Relaxed structures: Ti5In2

In Ti5In2, one In atom in 8 was replaced by Ga, Cd or Tl. All runs used one cell of 28 atoms, in which the atoms and the lattice relaxed.

Ti5In2 (C2/m), relaxed in HSE06:
{"group": "C2/m", "cell": {"a": 9.83, "b": 3.888, "c": 6.657, "beta": 96.27}, "sites": [["In", "4i", 0.0706, 0.5, 0.7174], ["Ti", "2a", 0, 0, 0], ["Ti", "4i", 0.1505, 0, 0.4234], ["Ti", "4i", 0.2195, 0.5, 0.1411]]}

Ga substituting for In in Ti5In2 (C2/m), 1 in 8, relaxed in r2SCAN:
28
Lattice="0.7191 3.8776 -6.613 0.7191 -3.8776 -6.613 -9.7876 0 -0.0346" pbc="T T T"
Ti -1.457 0 -12.327
Ga -4.387 0 -11.409
Ti -7.165 0 -10.459
Ti -5.309 -1.882 -9.485
Ti -5.309 1.882 -9.485
Ti -0.449 0 -9.406
In -8.15 -1.943 -8.516
In -3.299 0 -8.465
In -8.15 1.943 -8.516
Ti -1.318 -1.931 -7.545
Ti -6.202 0 -7.545
Ti -1.318 1.931 -7.545
Ti -4.202 -2.005 -6.571
Ti -9.067 0 -6.647
Ti -4.202 2.005 -6.571
Ti -6.978 -1.983 -5.685
Ti -2.158 0 -5.682
Ti -6.978 1.983 -5.685
In -5.071 0 -4.761
In -0.186 -1.946 -4.745
In -0.186 1.946 -4.745
Ti -7.895 0 -3.864
Ti -3.059 -1.997 -3.848
Ti -3.059 1.997 -3.848
Ti -1.172 0 -2.808
In -3.996 0 -1.916
Ti -6.887 0 -0.947
Ti 0.002 0 -0.012

Ga substituting for In in Ti5In2 (C2/m), 1 in 8, relaxed in PBEsol:
28
Lattice="0.725 3.8594 -6.5536 0.725 -3.8594 -6.5536 -9.6398 0 -0.0095" pbc="T T T"
Ti -1.419 0 -12.214
Ga -4.294 0 -11.282
Ti -7.028 0 -10.345
Ti -5.204 -1.876 -9.381
Ti -5.204 1.876 -9.381
Ti -0.419 0 -9.313
In -8.002 -1.934 -8.42
In -3.227 0 -8.381
In -8.002 1.934 -8.42
Ti -1.27 -1.923 -7.471
Ti -6.078 0 -7.458
Ti -1.27 1.923 -7.471
Ti -8.91 0 -6.561
Ti -4.122 -1.999 -6.497
Ti -4.122 1.999 -6.497
Ti -6.873 -1.975 -5.619
Ti -2.121 0 -5.628
Ti -6.873 1.975 -5.619
In -0.175 -1.939 -4.698
In -4.985 0 -4.704
In -0.175 1.939 -4.698
Ti -3.001 -1.989 -3.807
Ti -7.766 0 -3.811
Ti -3.001 1.989 -3.807
Ti -1.146 0 -2.776
In -3.928 0 -1.892
Ti -6.771 0 -0.918
Ti -9.634 0 -0.022

Ga substituting for In in Ti5In2 (C2/m), 1 in 8, relaxed in HSE06:
28
Lattice="0.7298 3.8668 -6.5949 0.7298 -3.8668 -6.5949 -9.7878 0 -0.0187" pbc="T T T"
Ti -1.413 0 -12.277
Ga -4.358 0 -11.367
Ti -7.146 0 -10.419
Ti -5.309 -1.884 -9.451
Ti -5.309 1.884 -9.451
Ti -0.446 0 -9.386
In -8.143 -1.939 -8.476
In -8.143 1.939 -8.476
In -3.292 0 -8.443
Ti -1.305 -1.925 -7.522
Ti -6.2 0 -7.513
Ti -1.305 1.925 -7.522
Ti 0.713 0 -6.605
Ti -4.204 -1.994 -6.546
Ti -4.204 1.994 -6.546
Ti -2.128 0 -5.659
Ti -6.942 -1.972 -5.644
Ti -6.942 1.972 -5.644
In -0.169 -1.939 -4.734
In -5.054 0 -4.737
In -0.169 1.939 -4.734
Ti -3.048 -1.982 -3.835
Ti -7.884 0 -3.841
Ti -3.048 1.982 -3.835
Ti -1.181 0 -2.804
In -4 0 -1.894
Ti -6.895 0 -0.925
Ti -0.015 0 -0.017

Cd substituting for In in Ti5In2 (C2/m), 1 in 8, relaxed in r2SCAN:
28
Lattice="0.7411 3.9179 -6.6153 0.7411 -3.9179 -6.6153 -9.7959 0 -0.0033" pbc="T T T"
Ti 1.482 0 -13.227
Ti -1.378 0 -12.308
Cd -4.314 0 -11.348
Ti -7.167 0 -10.429
Ti -5.315 -1.963 -9.411
Ti -0.414 0 -9.421
Ti -5.315 1.963 -9.411
In -8.148 -1.96 -8.486
In -3.259 0 -8.516
In -8.148 1.96 -8.486
Ti -1.296 -1.957 -7.548
Ti -6.185 0 -7.546
Ti -1.296 1.957 -7.548
Ti -4.153 -1.956 -6.617
Ti -9.05 0 -6.617
Ti -4.153 1.956 -6.617
Ti -7.018 -1.961 -5.681
Ti -2.133 0 -5.698
Ti -7.018 1.961 -5.681
In -0.167 -1.955 -4.745
In -5.066 0 -4.743
In -0.167 1.955 -4.745
Ti -3.002 -1.952 -3.823
Ti -7.901 0 -3.813
Ti -3.002 1.952 -3.823
Ti -1.154 0 -2.8
In -3.991 0 -1.871
Ti -6.922 0 -0.928

Cd substituting for In in Ti5In2 (C2/m), 1 in 8, relaxed in PBEsol:
28
Lattice="0.7488 3.8916 -6.5615 0.7488 -3.8916 -6.5615 -9.6537 0 0.024" pbc="T T T"
Ti 1.496 0 -13.119
Ti -1.336 0 -12.204
Cd -4.222 0 -11.24
Ti -7.031 0 -10.324
Ti -5.212 -1.949 -9.314
Ti -0.382 0 -9.338
Ti -5.212 1.949 -9.314
In -8.002 -1.947 -8.394
In -3.186 0 -8.437
In -8.002 1.947 -8.394
Ti -1.243 -1.942 -7.478
Ti -6.063 0 -7.46
Ti -1.243 1.942 -7.478
Ti -4.074 -1.943 -6.549
Ti -8.899 0 -6.536
Ti -4.074 1.943 -6.549
Ti -6.914 -1.949 -5.618
Ti -2.099 0 -5.645
Ti -6.914 1.949 -5.618
In -0.155 -1.942 -4.702
In -4.983 0 -4.687
In -0.155 1.942 -4.702
Ti -2.948 -1.94 -3.785
Ti -7.775 0 -3.763
Ti -2.948 1.94 -3.785
Ti -1.131 0 -2.77
In -3.924 0 -1.847
Ti -6.806 0 -0.897

Cd substituting for In in Ti5In2 (C2/m), 1 in 8, relaxed in HSE06:
28
Lattice="0.7412 3.8994 -6.5987 0.7412 -3.8994 -6.5987 -9.8134 0 -0.0051" pbc="T T T"
Ti 1.481 0 -13.193
Ti -1.368 0 -12.27
Cd -4.317 0 -11.323
Ti -7.174 0 -10.404
Ti -5.335 -1.957 -9.39
Ti -0.425 0 -9.4
Ti -5.335 1.957 -9.39
In -8.172 -1.95 -8.466
In -3.272 0 -8.494
In -8.172 1.95 -8.466
Ti -1.313 -1.95 -7.533
Ti -6.208 0 -7.535
Ti -1.313 1.95 -7.533
Ti -4.16 -1.944 -6.603
Ti -9.065 0 -6.603
Ti -4.16 1.944 -6.603
Ti -7.021 -1.949 -5.667
Ti -2.126 0 -5.678
Ti -7.021 1.949 -5.667
In -0.161 -1.946 -4.734
In -5.069 0 -4.734
In -0.161 1.946 -4.734
Ti -2.998 -1.941 -3.81
Ti -7.908 0 -3.802
Ti -2.998 1.941 -3.81
Ti -1.165 0 -2.794
In -4.004 0 -1.862
Ti -6.951 0 -0.936

Tl substituting for In in Ti5In2 (C2/m), 1 in 8, relaxed in r2SCAN:
28
Lattice="0.7281 3.8944 -6.6484 0.7281 -3.8944 -6.6484 -9.8388 0 -0.0272" pbc="T T T"
Ti 1.454 0 -13.295
Ti -1.407 0 -12.367
Tl -4.372 0 -11.456
Ti -7.222 0 -10.51
Ti -5.353 -1.943 -9.471
Ti -0.432 0 -9.465
Ti -5.353 1.943 -9.471
In -8.204 -1.944 -8.556
In -8.204 1.944 -8.556
In -3.27 0 -8.53
Ti -1.315 -1.951 -7.583
Ti -6.233 0 -7.596
Ti -1.315 1.951 -7.583
Ti -4.186 -1.932 -6.676
Ti -4.186 1.932 -6.676
Ti 0.728 0 -6.647
Ti -7.084 -1.943 -5.747
Ti -2.155 0 -5.715
Ti -7.084 1.943 -5.747
In -0.18 -1.944 -4.767
In -5.1 0 -4.78
In -0.18 1.944 -4.767
Ti -7.941 0 -3.855
Ti -3.022 -1.949 -3.835
Ti -3.022 1.949 -3.835
Ti -1.165 0 -2.814
In -4.012 0 -1.889
Ti -6.976 0 -0.971

Tl substituting for In in Ti5In2 (C2/m), 1 in 8, relaxed in PBEsol:
28
Lattice="0.7333 3.871 -6.5928 0.7333 -3.871 -6.5928 -9.6995 0 -0.004" pbc="T T T"
Ti 1.463 0 -13.184
Ti -1.371 0 -12.261
Tl -4.286 0 -11.341
Ti -7.094 0 -10.406
Ti -5.257 -1.932 -9.372
Ti -0.404 0 -9.38
Ti -5.257 1.932 -9.372
In -8.065 -1.933 -8.466
In -3.2 0 -8.454
In -8.065 1.933 -8.466
Ti -1.266 -1.939 -7.511
Ti -6.115 0 -7.512
Ti -1.266 1.939 -7.511
Ti -4.111 -1.919 -6.609
Ti 0.732 0 -6.592
Ti -4.111 1.919 -6.609
Ti -6.981 -1.931 -5.684
Ti -2.121 0 -5.664
Ti -6.981 1.931 -5.684
In -0.169 -1.933 -4.723
In -5.021 0 -4.723
In -0.169 1.933 -4.723
Ti -2.97 -1.937 -3.799
Ti -7.821 0 -3.807
Ti -2.97 1.937 -3.799
Ti -1.142 0 -2.784
In -3.947 0 -1.865
Ti -6.862 0 -0.941

Tl substituting for In in Ti5In2 (C2/m), 1 in 8, relaxed in HSE06:
28
Lattice="0.7374 3.8859 -6.6246 0.7374 -3.8859 -6.6246 -9.8339 0 -0.0128" pbc="T T T"
Ti -8.356 0 -13.256
Ti -1.374 0 -12.317
Tl -4.345 0 -11.409
Ti -7.192 0 -10.457
Ti -5.343 -1.941 -9.426
Ti -0.424 0 -9.428
Ti -5.343 1.941 -9.426
In -8.197 -1.94 -8.509
In -3.267 0 -8.495
In -8.197 1.94 -8.509
Ti -1.327 -1.947 -7.562
Ti -6.237 0 -7.566
Ti -1.327 1.947 -7.562
Ti -4.165 -1.927 -6.645
Ti -9.085 0 -6.632
Ti -4.165 1.927 -6.645
Ti -7.064 -1.939 -5.712
Ti -2.137 0 -5.69
Ti -7.064 1.939 -5.712
In -0.165 -1.938 -4.751
In -5.083 0 -4.758
In -0.165 1.938 -4.751
Ti -3.003 -1.945 -3.812
Ti -7.921 0 -3.823
Ti -3.003 1.945 -3.812
Ti -1.167 0 -2.801
In -4.016 0 -1.876
Ti -6.991 0 -0.963
